Zr4AlSiC2 (P-6m2)

Zr4AlSiC2 was derived from Zr4GaSiC2 (P-6m2) by replacing Ga by Al.

We optimised the atoms and lattice with plane-wave r2SCAN in VASP, keeping the symmetry. We then ran RPA@r2SCAN (VASP) on the result. For comparison we relaxed it with PBEsol (VASP) and the machine-learned potential SevenNet-l3i5.

Computing times, on virtual CPUs of a shared AMD EPYC server
Method | k-points | One run
r2SCAN (VASP) | 13×13×3 | not given
r2SCAN (GPAW) | 13×13×3 | 4.4 min on 4 CPUs
PBEsol (VASP) | 13×13×3 | not given
MS2 (VASP) | 13×13×3 | not given
r2SCAN-L (VASP) | 13×13×3 | not given
RPA@r2SCAN (VASP) | n/a | not given
SevenNet-l3i5 | n/a | under 1 s on 1 CPU
One run is the wall time to compute the 8-atom cell from scratch, at fixed geometry with those k-points, plus any analysis of its bands, orbitals and charges, which differs between methods. The RPA's time for a cell covers about twenty starts of its program, on the primitive cell and several k-meshes, which count as one run.

The formation energy's elemental references include diamond-cubic C. The RPA's numerical error is about 5 meV per atom in a crystal with a clear gap and 15 in one without, or at times three times that, so it doesn't resolve smaller differences. The density of states is a broadened average over interpolated bands, and can be 20% or more from the value at the Fermi level itself.

The crystal is hexagonal (P-6m2). Its primitive cell in extended XYZ format, in Å:
8
Lattice="1.6622 0 2.8791 -3.3245 0 0 0 -14.0424 0" pbc="T T T"
C 0 -3.622 1.919
C 0 -10.42 1.919
Si -1.662 -7.021 0.96
Al 0 0 0
Zr 0 -4.909 0
Zr 0 -9.133 0
Zr -1.662 -2.357 0.96
Zr -1.662 -11.686 0.96

Property | r2SCAN | PBEsol | RPA@r2SCAN | SevenNet-l3i5
Formation energy (eV/atom) | −0.826 | −0.783 | −0.799 | −0.754
Volume per atom (Å³) | 16.80 | 16.41 | n/a | 17.00
Bulk modulus (GPa) | n/a | n/a | n/a | 133
Density of states at E_F (states/eV per atom) | 0.38 | 0.38 | n/a | n/a

It has no band gap in r2SCAN, and the states at the Fermi level are mainly Zr d.

At 0 K, SevenNet-l3i5 finds no imaginary vibration in a supercell of 32 atoms.